Relaxed structures: PtSb

Films of PtSb with (10-10) faces were cut to different thicknesses. Each has the bulk's composition, and bare surfaces. The in-plane lattice was held at the bulk's, and all atoms relaxed.

The (10-10) surface of PtSb (P63/mmc), 3.7 Å film, relaxed in PBE (VASP):
4
Lattice="4.2268 0 0 0 5.5372 0 0 0 15.4372" pbc="T T F"
Sb 0 1.384 6.712
Pt 2.113 0 7.719
Pt 2.113 2.769 7.719
Sb 0 4.153 8.726

The (10-10) surface of PtSb (P63/mmc), 7.3 Å film, relaxed in PBE (VASP):
8
Lattice="4.2268 0 0 0 5.5372 0 0 0 19.093" pbc="T T F"
Sb 0 1.384 6.635
Pt 2.113 0.011 7.838
Pt 2.113 2.758 7.838
Sb 0 4.153 8.825
Sb 2.113 1.384 10.268
Pt 0 2.78 11.255
Pt 0 5.526 11.255
Sb 2.113 4.153 12.458

The (10-10) surface of PtSb (P63/mmc), 11.0 Å film, relaxed in PBE (VASP):
12
Lattice="4.2268 0 0 0 5.5372 0 0 0 22.7489" pbc="T T F"
Sb 0 1.384 6.681
Pt 2.113 0.005 7.839
Pt 2.113 2.764 7.839
Sb 0 4.153 8.866
Sb 2.113 1.384 10.217
Pt 0 0 11.374
Pt 0 2.769 11.374
Sb 2.113 4.153 12.532
Sb 0 1.384 13.883
Pt 2.113 2.773 14.91
Pt 2.113 5.532 14.91
Sb 0 4.153 16.067

The (10-10) surface of PtSb (P63/mmc), 14.6 Å film, relaxed in PBE (VASP):
16
Lattice="4.2268 0 0 0 5.5372 0 0 0 26.4047" pbc="T T F"
Sb 0 1.384 6.668
Pt 2.113 0.006 7.848
Pt 2.113 2.763 7.848
Sb 0 4.153 8.882
Sb 2.113 1.384 10.217
Pt 0 2.773 11.382
Pt 0 5.533 11.382
Sb 2.113 4.153 12.585
Sb 0 1.384 13.82
Pt 2.113 0.005 15.022
Pt 2.113 2.764 15.022
Sb 0 4.153 16.188
Sb 2.113 1.384 17.522
Pt 0 2.774 18.557
Pt 0 5.531 18.557
Sb 2.113 4.153 19.736
